Relaxed structures: Gd2Mo2O7

In Gd2Mo2O7, every Gd atom was replaced by Y or Dy. Each began in the structure of Gd2Mo2O7, and the atoms and the lattice relaxed within its symmetry.

Y2Mo2O7 (Fd-3m), spin-polarized, relaxed in PBEsol (VASP):
{"group": "Fd-3m", "origin": 2, "cell": {"a": 10.212}, "sites": [["Mo", "16c", 0, 0, 0], ["O", "8b", 0.125, 0.125, 0.625], ["O", "48f", 0.0875, 0.375, 0.375], ["Y", "16d", 0, 0, 0.5]]}
